Computed properties of Mg2RuIn (P63/mmc)

This crystal was derived from Mg2RuGa (P63/mmc) by replacing Ga by In.

Method
r2SCAN: meta-GGA DFT (our DFT code), gave the structure
PBEsol: plane-wave DFT (our DFT code), relaxed for itself
MACE-MPA-0: machine-learned potential, relaxed for itself
vdW-DF2: plane-wave DFT (VASP), relaxed for itself

Computing times, on virtual CPUs of a shared Intel Xeon server
Method | k-points | One run
r2SCAN (our DFT code) | 9×9×4 | 64 s on 1 CPU
r2SCAN (VASP) | 9×9×4 | not given
PBEsol (our DFT code) | 9×9×4 | 36 s on 1 CPU
vdW-DF2 (VASP) | 9×9×4 | not given
rSCAN (VASP) | 9×9×4 | not given
HSE06 (our DFT code) | 7×7×3 | 59 s on 4 CPUs
HSE12s (our DFT code) | 7×7×3 | 77 s on 4 CPUs
MACE-MPA-0 | n/a | under 1 s on 1 CPU
One run is the wall time to compute the 8-atom cell from scratch, at fixed geometry with those k-points, plus any analysis of its bands, orbitals and charges, which differs between methods.

vdW-DF2 is the second nonlocal van der Waals functional, made for molecules. The density of states is a broadened average over interpolated bands, and can be 20% or more from the value at the Fermi level itself.

Structure
The crystal is hexagonal (P63/mmc). Its primitive cell in JSON:
{"lattice_angstrom": [[4.6211, 0.0, 0.0], [-2.3105, 4.002, 0.0], [0.0, 0.0, 8.3528]], "species": ["Mg", "Mg", "Mg", "Mg", "In", "In", "Ru", "Ru"], "fractional": [[0.3333, 0.6667, 0.5767], [0.6667, 0.3333, 0.4233], [0.6667, 0.3333, 0.0767], [0.3333, 0.6667, 0.9233], [0.0, 0.0, 0.25], [0.0, 0.0, 0.75], [0.3333, 0.6667, 0.25], [0.6667, 0.3333, 0.75]]}

Properties
Property | r2SCAN | PBEsol | MACE-MPA-0 | vdW-DF2
Formation energy (eV/atom) | −0.083 | −0.034 | −0.077 | −0.095
Volume per atom (Å³) | 19.31 | 19.07 | 19.91 | 20.84
Bulk modulus (GPa) | n/a | 86 | 71 | n/a
Density of states at E_F (states/eV per atom) | 0.52 | 0.54 | n/a | 0.57
Shear modulus (GPa) | n/a | 31 | 26 | n/a
Debye temperature from elasticity (K) | n/a | 291 | 269 | n/a
Highest phonon at Γ (cm⁻¹) | n/a | 311 | 263 | n/a

It has no band gap in r2SCAN. It has none in HSE06 or HSE12s either.

Stability
At 0 K, PBEsol finds an imaginary vibration in a supercell of 256 atoms, which may only come from too few k-points.